Relaxed structures: La4Ni3Sb8

The amount of Bi in La4Ni3Sb8 was varied, by putting it in place of one Sb atom (site 3 of 4) in cells of 30 and 15 atoms. In each cell the atoms and the lattice relaxed.

La4Ni3Sb8 (P-4m2), relaxed in HSE06:
{"group": "P-4m2", "cell": {"a": 4.401, "c": 19.912}, "sites": [["La", "2g", 0, 0.5, 0.3822], ["La", "2g", 0, 0.5, 0.8778], ["Ni", "1a", 0, 0, 0], ["Ni", "1b", 0.5, 0.5, 0], ["Ni", "1c", 0.5, 0.5, 0.5], ["Sb", "2e", 0, 0, 0.2516], ["Sb", "2f", 0.5, 0.5, 0.2517], ["Sb", "2g", 0, 0.5, 0.0616], ["Sb", "2g", 0, 0.5, 0.5574]]}

Bi substituting for Sb (site 3 of 4) in La4Ni3Sb8 (P-4m2), 6.25% Bi, relaxed in r2SCAN:
30
Lattice="4.4389 4.4271 0 -4.4389 4.4271 0 4.4389 0 19.9834" pbc="T T T"
Ni 0 4.565 0.004
Ni -2.081 6.641 -0.001
Ni 2.081 6.641 -0.001
Ni 0 8.716 0.004
Sb -2.219 4.427 1.224
Sb 2.219 4.427 1.224
La 0 2.214 2.462
La 0 6.641 2.452
Sb 2.211 2.214 5.031
Sb 0 4.421 5.021
Sb 4.439 4.433 5.021
Sb 2.228 6.641 5.031
La -2.219 4.427 7.609
La 2.219 4.427 7.609
Sb 0 2.214 8.817
Bi 0 6.641 8.798
Ni 2.166 2.214 10.019
Ni 2.273 6.641 10.019
Sb 2.219 4.427 11.158
Sb 6.658 4.427 11.158
La 4.439 2.214 12.375
La 4.439 6.641 12.366
Sb 2.223 2.214 14.953
Sb 0 4.435 14.969
Sb 4.439 4.419 14.969
Sb 2.216 6.641 14.953
La 2.219 4.427 17.536
La 6.658 4.427 17.536
Sb 4.439 6.641 18.582
Sb 4.439 2.214 18.887

Bi substituting for Sb (site 3 of 4) in La4Ni3Sb8 (P-4m2), 6.25% Bi, relaxed in PBEsol:
30
Lattice="4.3986 4.385 0 -4.3986 4.385 0 4.3986 0 19.5055" pbc="T T T"
Ni 0 4.389 0.004
Ni 0 8.766 0.004
Sb -2.199 4.385 1.266
Sb 2.199 4.385 1.266
La 0 2.193 2.367
La 0 6.578 2.368
Sb 2.198 2.193 4.911
Sb 0 4.384 4.905
Sb 4.399 4.386 4.905
Sb 2.2 6.578 4.911
La -2.199 4.385 7.443
La 2.199 4.385 7.443
Sb 0 2.193 8.559
Bi 0 6.578 8.55
Ni 2.147 2.193 9.777
Ni 2.252 6.578 9.777
Sb 2.199 4.385 10.928
Sb 6.598 4.385 10.928
La 4.399 6.578 12.046
La 4.399 2.193 12.066
Sb 2.197 2.193 14.591
Sb 0 4.386 14.605
Sb 4.399 4.385 14.605
Sb 2.201 6.578 14.591
La 2.199 4.385 17.138
La 6.598 4.385 17.138
Sb 4.399 2.193 18.245
Sb 4.399 6.578 18.237
Ni 2.203 6.578 19.503
Ni 6.594 6.578 19.503

Bi substituting for Sb (site 3 of 4) in La4Ni3Sb8 (P-4m2), 6.25% Bi, relaxed in HSE06:
30
Lattice="4.4198 4.4047 0 -4.4198 4.4047 0 4.4198 0 19.8787" pbc="T T T"
Ni 0 4.502 0.003
Ni 0 8.712 0.003
Sb -2.21 4.405 1.22
Sb 2.21 4.405 1.22
La 0 2.202 2.438
La 0 6.607 2.419
Sb 2.202 2.202 5.004
Sb 0 4.402 4.996
Sb 4.42 4.407 4.996
Sb 2.218 6.607 5.004
La -2.21 4.405 7.573
La 2.21 4.405 7.573
Sb 0 2.202 8.778
Bi 0 6.607 8.764
Ni 2.16 2.202 9.965
Ni 2.26 6.607 9.965
Sb 2.21 4.405 11.091
Sb 6.63 4.405 11.091
La 4.42 2.202 12.307
La 4.42 6.607 12.292
Sb 2.206 2.202 14.875
Sb 0 4.407 14.891
Sb 4.42 4.403 14.891
Sb 2.213 6.607 14.875
La 2.21 4.405 17.455
La 6.63 4.405 17.455
Sb 4.42 6.607 18.536
Sb 4.42 2.202 18.749
Ni 2.31 6.607 19.876
Ni 6.53 6.607 19.876

Bi substituting for Sb (site 3 of 4) in La4Ni3Sb8 (P-4m2), 12.5% Bi, relaxed in r2SCAN:
15
Lattice="0 -4.4288 0 4.4534 0 0 0 0 20.0176" pbc="T T T"
Ni 0 0 0.007
Sb 2.227 0 1.239
La 0 -2.214 2.446
Sb 2.227 -2.214 5.024
Sb 0 0 5.025
La 2.227 0 7.611
Bi 0 -2.214 8.796
Ni 2.227 -2.214 10.058
Sb 2.227 0 11.179
La 0 -2.214 12.393
Sb 2.227 -2.214 14.989
Sb 0 0 14.999
La 2.227 0 17.572
Sb 0 -2.214 18.782
Ni 2.227 -2.214 20.013

Bi substituting for Sb (site 3 of 4) in La4Ni3Sb8 (P-4m2), 12.5% Bi, relaxed in PBEsol:
15
Lattice="0 -4.3882 0 4.4126 0 0 0 0 19.5234" pbc="T T T"
Ni 0 0 0.007
Sb 2.206 0 1.264
La 0 -2.194 2.359
Sb 2.206 -2.194 4.9
Sb 0 0 4.905
La 2.206 0 7.441
Bi 0 -2.194 8.533
Ni 2.206 -2.194 9.811
Sb 2.206 0 10.944
La 0 -2.194 12.07
Sb 2.206 -2.194 14.618
Sb 0 0 14.624
La 2.206 0 17.166
Sb 0 -2.194 18.263
Ni 2.206 -2.194 19.519

Bi substituting for Sb (site 3 of 4) in La4Ni3Sb8 (P-4m2), 12.5% Bi, relaxed in HSE06:
15
Lattice="0 -4.4084 0 4.4352 0 0 0 0 19.8918" pbc="T T T"
Ni 0 0 0.008
Sb 2.218 0 1.222
La 0 -2.204 2.418
Sb 2.218 -2.204 4.989
Sb 0 0 4.994
La 2.218 0 7.563
Bi 0 -2.204 8.753
Ni 2.218 -2.204 9.993
Sb 2.218 0 11.096
La 0 -2.204 12.316
Sb 2.218 -2.204 14.898
Sb 0 0 14.906
La 2.218 0 17.474
Sb 0 -2.204 18.673
Ni 2.218 -2.204 19.886
